Relaxed structures: VCu2

Films of VCu2 with (10-10) faces were cut to different thicknesses. Each has the bulk's composition, and bare surfaces. The in-plane lattice was held at the bulk's, and all atoms relaxed.

The (10-10) surface of VCu2 (P6/mmm), 7.2 Å film, relaxed in r2SCAN:
6
Lattice="4.1518 0 0 0 2.4001 0 0 0 18.9593" pbc="T T F"
Cu 0 1.2 6.493
V 2.076 0 7.695
Cu 0 1.2 8.878
Cu 2.076 1.2 10.082
V 0 0 11.264
Cu 2.076 1.2 12.466

The (10-10) surface of VCu2 (P6/mmm), 7.2 Å film, relaxed in PBEsol:
6
Lattice="4.1287 0 0 0 2.3955 0 0 0 18.9593" pbc="T T F"
Cu 0 1.198 6.504
V 2.064 0 7.709
Cu 0 1.198 8.88
Cu 2.064 1.198 10.08
V 0 0 11.25
Cu 2.064 1.198 12.456

The (10-10) surface of VCu2 (P6/mmm), 14.3 Å film, relaxed in r2SCAN:
12
Lattice="4.1518 0 0 0 2.4001 0 0 0 26.1104" pbc="T T F"
Cu 0 1.2 6.471
V 2.076 0 7.669
Cu 0 1.2 8.865
Cu 2.076 1.2 10.063
V 0 0 11.253
Cu 2.076 1.2 12.459
Cu 0 1.2 13.651
V 2.076 0 14.858
Cu 0 1.2 16.047
Cu 2.076 1.2 17.245
V 0 0 18.442
Cu 2.076 1.2 19.639

The (10-10) surface of VCu2 (P6/mmm), 14.3 Å film, relaxed in PBEsol:
12
Lattice="4.1287 0 0 0 2.3955 0 0 0 26.1104" pbc="T T F"
Cu 0 1.198 6.501
V 2.064 0 7.701
Cu 0 1.198 8.887
Cu 2.064 1.198 10.08
V 0 0 11.263
Cu 2.064 1.198 12.463
Cu 0 1.198 13.648
V 2.064 0 14.848
Cu 0 1.198 16.031
Cu 2.064 1.198 17.224
V 0 0 18.41
Cu 2.064 1.198 19.61

The (10-10) surface of VCu2 (P6/mmm), 17.9 Å film, relaxed in r2SCAN:
15
Lattice="4.1518 0 0 0 2.4001 0 0 0 29.686" pbc="T T F"
Cu 0 1.2 6.46
V 2.076 0 7.658
Cu 0 1.2 8.856
Cu 2.076 1.2 10.055
V 0 0 11.244
Cu 2.076 1.2 12.45
Cu 0 1.2 13.645
V 2.076 0 14.843
Cu 0 1.2 16.041
Cu 2.076 1.2 17.236
V 0 0 18.442
Cu 2.076 1.2 19.631
Cu 0 1.2 20.83
V 2.076 0 22.028
Cu 0 1.2 23.226

The (10-10) surface of VCu2 (P6/mmm), 17.9 Å film, relaxed in PBEsol:
15
Lattice="4.1287 0 0 0 2.3955 0 0 0 29.686" pbc="T T F"
Cu 0 1.198 6.5
V 2.064 0 7.701
Cu 0 1.198 8.887
Cu 2.064 1.198 10.081
V 0 0 11.262
Cu 2.064 1.198 12.464
Cu 0 1.198 13.651
V 2.064 0 14.843
Cu 0 1.198 16.035
Cu 2.064 1.198 17.222
V 0 0 18.424
Cu 2.064 1.198 19.605
Cu 0 1.198 20.799
V 2.064 0 21.985
Cu 0 1.198 23.186
